Relaxed structures: YSn3

In YSn3, every Sn atom was replaced by Ga, Pt or Pb. Each began in the structure of YSn3, and the atoms and the lattice relaxed within its symmetry.

YSn3 (Pm-3m), relaxed in LAK (VASP):
{"group": "Pm-3m", "cell": {"a": 4.768}, "sites": [["Sn", "3c", 0, 0.5, 0.5], ["Y", "1a", 0, 0, 0]]}

YSn3 (Pm-3m), relaxed in rev-vdW-DF2 (CP2K):
{"group": "Pm-3m", "cell": {"a": 4.759}, "sites": [["Sn", "3c", 0, 0.5, 0.5], ["Y", "1a", 0, 0, 0]]}

YGa3 (Pm-3m), relaxed in LAK (VASP):
{"group": "Pm-3m", "cell": {"a": 4.327}, "sites": [["Ga", "3c", 0, 0.5, 0.5], ["Y", "1a", 0, 0, 0]]}

YGa3 (Pm-3m), relaxed in rev-vdW-DF2 (CP2K):
{"group": "Pm-3m", "cell": {"a": 4.272}, "sites": [["Ga", "3c", 0, 0.5, 0.5], ["Y", "1a", 0, 0, 0]]}

YPt3 (Pm-3m), relaxed in LAK (VASP):
{"group": "Pm-3m", "cell": {"a": 4.166}, "sites": [["Pt", "3c", 0, 0.5, 0.5], ["Y", "1a", 0, 0, 0]]}

YPb3 (Pm-3m), relaxed in r2SCAN (VASP):
{"group": "Pm-3m", "cell": {"a": 4.862}, "sites": [["Pb", "3c", 0, 0.5, 0.5], ["Y", "1a", 0, 0, 0]]}

YPb3 (Pm-3m), relaxed in LAK (VASP):
{"group": "Pm-3m", "cell": {"a": 4.995}, "sites": [["Pb", "3c", 0, 0.5, 0.5], ["Y", "1a", 0, 0, 0]]}

YPb3 (Pm-3m), relaxed in rev-vdW-DF2 (CP2K):
{"group": "Pm-3m", "cell": {"a": 4.938}, "sites": [["Pb", "3c", 0, 0.5, 0.5], ["Y", "1a", 0, 0, 0]]}

YPt3 (Pm-3m), held on the lattice of YSn3, relaxed in r2SCAN (VASP):
{"group": "Pm-3m", "cell": {"a": 4.697}, "sites": [["Pt", "3c", 0, 0.5, 0.5], ["Y", "1a", 0, 0, 0]]}

YPt3 (Pm-3m), held on the lattice of YSn3, relaxed in PBEsol (VASP):
{"group": "Pm-3m", "cell": {"a": 4.645}, "sites": [["Pt", "3c", 0, 0.5, 0.5], ["Y", "1a", 0, 0, 0]]}

YPt3 (Pm-3m), held on the lattice of YSn3, relaxed in LAK (VASP):
{"group": "Pm-3m", "cell": {"a": 4.768}, "sites": [["Pt", "3c", 0, 0.5, 0.5], ["Y", "1a", 0, 0, 0]]}

YPt3 (Pm-3m), held on the lattice of YSn3, relaxed in rev-vdW-DF2 (CP2K):
{"group": "Pm-3m", "cell": {"a": 4.759}, "sites": [["Pt", "3c", 0, 0.5, 0.5], ["Y", "1a", 0, 0, 0]]}
